Relaxed structures: Sn

Biaxial strain was applied to pure Sn in the (001) plane. Positive strain is tensile. The atoms and the rest of the lattice relaxed, so that the only stress is the imposed one.

Sn (I41/amd), -1% biaxial strain in the (001) plane, relaxed in PBE (VASP):
{"group": "I4_1/amd", "origin": 2, "cell": {"a": 5.872, "c": 3.247}, "sites": [["Sn", "4a", 0, 0.25, 0.875]]}

Sn (I41/amd), +1% biaxial strain in the (001) plane, relaxed in PBE (VASP):
{"group": "I4_1/amd", "origin": 2, "cell": {"a": 5.991, "c": 3.206}, "sites": [["Sn", "4a", 0, 0.25, 0.875]]}

Sn (I41/amd), +2% biaxial strain in the (001) plane, relaxed in PBE (VASP):
{"group": "I4_1/amd", "origin": 2, "cell": {"a": 6.05, "c": 3.184}, "sites": [["Sn", "4a", 0, 0.25, 0.875]]}

Sn (I41/amd), +2% biaxial strain in the (001) plane, other dimensions held, relaxed in PBE (VASP):
{"group": "I4_1/amd", "origin": 2, "cell": {"a": 6.05, "c": 3.228}, "sites": [["Sn", "4a", 0, 0.25, 0.875]]}
